Computed properties of Hf4CAs (I41md)

This crystal was modelled from Hf4CN (I41md) by replacing N by As.

r2SCAN: meta-GGA DFT (our DFT code), gave the structure
HSE06: hybrid DFT (our DFT code), at the r2SCAN geometry
PBEsol: plane-wave DFT (our DFT code), relaxed for itself
SevenNet-0: machine-learned potential, relaxed for itself

Computing times, on virtual CPUs of a shared AMD EPYC server
Method | k-points | One run
r2SCAN (our DFT code) | 6×6×6 | 3.1 min on 1 CPU
r2SCAN (VASP) | 6×6×6 | not given
PBEsol (our DFT code) | 6×6×6 | 2 min on 1 CPU
MS0 (VASP) | 6×6×6 | not given
r2SCAN+rVV10 (our DFT code) | 6×6×6 | 1.8 min on 1 CPU
HSE06 (our DFT code) | 6×6×6 | 4.6 min on 16 CPUs
SevenNet-0 | n/a | under 1 s on 1 CPU
One run is the wall time to compute the 12-atom cell from scratch, at fixed geometry with those k-points, plus any analysis of its bands, orbitals and charges, which differs between methods.

A machine-learned potential finds that this structure, once disturbed, distorts and gains at least 13 meV per atom. The formation energy's elemental references include diamond-cubic C. HSE06 tends to make a metal's bands too wide and its moments too large, so a GGA is often nearer to measurement. The density of states is a broadened average over interpolated bands, and can be 20% or more from the value at the Fermi level itself.

data_Hf4CAs
_symmetry_space_group_name_H-M 'I41md'
_symmetry_Int_Tables_number 109
_cell_length_a 8.036
_cell_length_b 8.036
_cell_length_c 7.297
_cell_angle_alpha 90
_cell_angle_beta 90
_cell_angle_gamma 90
loop_
_atom_site_label
_atom_site_fract_x
_atom_site_fract_y
_atom_site_fract_z
C1 0 0 0.5107
As1 0 0 0.9831
Hf1 0.2882 0 0.4629
Hf2 0.3114 0 0.0322

At 0 K, PBEsol finds a vibration that is very soft or unstable.

Method | Formation energy (eV/atom) | Volume per atom (Å³) | Density of states within 0.4 eV of E_F (states/eV per atom) | Highest phonon at Γ (cm⁻¹)
r2SCAN | −0.607 | 19.63 | 0.40 | n/a
HSE06 | n/a | n/a | 0.34 | n/a
PBEsol | −0.518 | 19.22 | 0.44 | 618
SevenNet-0 | −0.536 | 20.02 | n/a | 581

It has no band gap in r2SCAN, and the states at the Fermi level are mainly Hf d. It has none in HSE06 either.